Tetragonal SrRuIrAs2 from first principles

This crystal was built from BaRuIrAs2 (I-4m2) by replacing Ba by Sr.

Method
Structure relaxed by r2SCAN in our DFT code. Relaxed separately: the hybrid HSE06 (our DFT code).

Computing times, on virtual CPUs of a shared AMD EPYC server
Method | k-points | One run
r2SCAN (our DFT code) | 10×10×10 | 88 s on 1 CPU
r2SCAN+SOC (our DFT code) | 10×10×10 | 3.1 min on 1 CPU
OFR2 (VASP) | 10×10×10 | not given
HSE06 (our DFT code) | 8×8×8 | 99 s on 6 CPUs
HISS (our DFT code) | 8×8×8 | 92 s on 6 CPUs
PBEsol+DMFT (w2dynamics) | 10×10×10 | not given
One run is the wall time to compute the 5-atom cell from scratch, at fixed geometry with those k-points, plus any analysis of its bands, orbitals and charges, which differs between methods. DMFT's k-points and times are for primitive cells, which can have fewer atoms, and one run covers its bands and all the iterations of its loop.

The plasma energy is the unscreened one, from the bands' slopes on the Fermi surface, which was sampled on a fine grid of its own, and not on the k-mesh. It is not the plasmon's energy, which is shifted by transitions between bands. Among metals that have been measured, Drude fits to optical data mostly come within 10% of such values for simple and noble metals. They are up to about 40% lower for transition metals and their compounds, and lower still for strongly correlated ones. The mean over directions is a root mean square. Spin-orbit coupling can matter with Ir: in tests on metals with 5d elements, it lowered the plasma energy by 5% typically and 17% at most. The resistivity is only the part that phonons cause in a perfect, ordered crystal, by the Boltzmann equation with harmonic phonons and no thermal expansion. In tests, half of 74 compounds measured 1.1 to 2 times r2SCAN's value, or 1.2 to 2.1 times PBEsol's, in part from their defects. A quarter measured more, carbides often several times as much, and a few about a third less than was computed. Spin-orbit coupling is left out, and can matter with Ir: in tests with Ta, W, Re, Ir and Pt, leaving it out put the resistivity 4 to 36% low. The mean over directions is the inverse of the mean conductivity, and is near a polycrystal's value. HSE06 tends to make a metal's bands too wide and its moments too large, so a GGA is often nearer to measurement.

Structure
The crystal is tetragonal (I-4m2). Its primitive cell in POSCAR format:
SrRuIrAs2
1.0
0 -4.1085 0
-4.1085 0 0
2.0542 -2.0542 -5.9764
As Ru Sr Ir
2 1 1 1
Direct
0.3592 0.6408 0.2815
0.6408 0.3592 0.7185
0.25 0.25 0.5
0 0 0
0.75 0.75 0.5

Properties
Method | Formation energy (eV/atom) | Volume per atom (Å³) | Resistivity from phonons at 300 K (mean over directions), in μΩ cm | Drude plasma energy (mean over directions), in eV
r2SCAN | −0.770 | 20.18 | 51.6 | 3.45
HSE06 | −0.814 | 19.89 | n/a | n/a

It has no band gap in r2SCAN. It has none in HSE06 or HISS either. Dynamical mean-field theory (PBEsol+DMFT in w2dynamics; U = 4.7 eV and J = 0.62 eV on Ru d; a static U of 2 eV on As p) describes the paramagnet at 600 K. Such results depend on U and J, and some true Mott insulators stay metals. The paramagnet is a Fermi liquid. It has a mass enhancement of 1.0 and no large unscreened d moment.

Stability
At 0 K, r2SCAN finds no imaginary vibration in a supercell of 135 atoms.